Computed properties of Pb3Zn2S5 (C2/m)

The starting structure is that of PbS (Fm-3m), with 2/5 of the Pb replaced by Zn in one ordered arrangement.

Method
We optimised the atoms and lattice with plane-wave HSE06, keeping the symmetry. We then ran the hybrid HSEsol+SOC on the result. For comparison we relaxed it with r2SCAN and the machine-learned potential MACE-MPA-0.

Computing times, on virtual CPUs of a shared AMD EPYC server
Method | k-points | One run
HSE06 | 7×7×7 | 50 s on 12 CPUs
r2SCAN | 7×7×7 | 2.1 min on 1 CPU
r2SCAN+rVV10 | 7×7×7 | 87 s on 1 CPU
HSEsol+SOC | 4×4×4 | 3.3 min on 8 CPUs
MACE-MPA-0 | n/a | under 1 s on 1 CPU
One run is the wall time to compute the 10-atom cell from scratch, at fixed geometry with those k-points, plus any analysis of its bands, orbitals and charges, which differs between methods. Semilocal runs correct the energies, forces and stresses of HSEsol+SOC for a coarse k-mesh, and a single run's time leaves them out.

The formation energy's elemental references include the S8 molecule. HSEsol is HSE06's screened hybrid on PBEsol in place of PBE.

Structure
Monoclinic, C2/m (No. 12), with a = 15.723 Å, b = 4.141 Å, c = 10.235 Å, β = 130.0°
S 4i (0.0434, 0, 0.8446), 4i (0.2493, 0, 0.6994), 2d (0, 1/2, 1/2)
Zn 4i (0.0746, 0, 0.4406)
Pb 4i (0.2990, 0, 0.1765), 2b (0, 1/2, 0)

Zn has 4 S at 2.24 to 2.64 Å.

Stability
At 0 K, PBEsol in a DFT program finds a vibration that is very soft or unstable.

Properties
Property | Method and value
Band gap (eV) | HSE06 gives 1.38, r2SCAN gives 0.88, HSEsol+SOC gives 1.10
Formation energy (eV/atom) | HSE06 gives −0.570, r2SCAN gives −0.647, MACE-MPA-0 gives −0.497
Volume per atom (Å³) | HSE06 gives 25.53, r2SCAN gives 25.15, MACE-MPA-0 gives 25.81
Bulk modulus (GPa) | MACE-MPA-0 gives 30
Harmonic-mean electron mass (m_e) | r2SCAN gives 0.227, HSEsol+SOC gives 0.251
Harmonic-mean hole mass (m_e) | r2SCAN gives 0.35, HSEsol+SOC gives 0.34
Shear modulus (GPa) | MACE-MPA-0 gives 14
Debye temperature from elasticity (K) | MACE-MPA-0 gives 175

In HSE06 the gap is direct. PBEsol in a DFT program disagrees on the band gap, giving 0.38 eV.